Hexagonal Pd2CuIn from first principles

Pd2CuIn was derived from Au2CuSn (P-6m2; itself made from AuSn by substitution) by replacing Au by Pd, then replacing Sn by In.

We optimised the atoms and lattice with plane-wave PBEsol in GPAW, keeping the symmetry. For comparison we relaxed it with the machine-learned potential PET-MAD-S 1.6.

Computing times, on virtual CPUs of a shared server
Method | k-points | One run
PBEsol (GPAW) | 12×12×7 | 93 s on 2 CPUs
PET-MAD-S 1.6 | n/a | under 1 s on 1 CPU
One run is the wall time to compute the 4-atom cell from scratch, at fixed geometry with those k-points, plus any analysis of its bands, orbitals and charges, which differs between methods.

A machine-learned potential finds that this structure, once disturbed, distorts and gains at least 264 meV per atom. The density of states is a broadened average over interpolated bands, and can be 20% or more from the value at the Fermi level itself. The Fermi velocity is from interpolated bands, which at times puts it 10 to 20% too low.

Method | Formation energy (eV/atom) | Volume per atom (Å³) | Density of states at E_F (states/eV per atom) | Mean Fermi velocity (10⁵ m/s)
PBEsol | −0.053 | 17.45 | 0.18 | 5.2
PET-MAD-S 1.6 | −0.098 | 17.85 | n/a | n/a

It has no band gap in PBEsol.

At 0 K, PET-MAD-S 1.6 finds it unstable against strain.

The crystal is hexagonal (P-6m2). Its primitive cell in fractional coordinates:
a, b, c = 3.755, 3.755, 5.715 Å; α, β, γ = 90°, 90°, 120°
Cu 0.3333 0.6667 0
In 0.6667 0.3333 0.5
Pd 0 0 0.2335
Pd 0 0 0.7665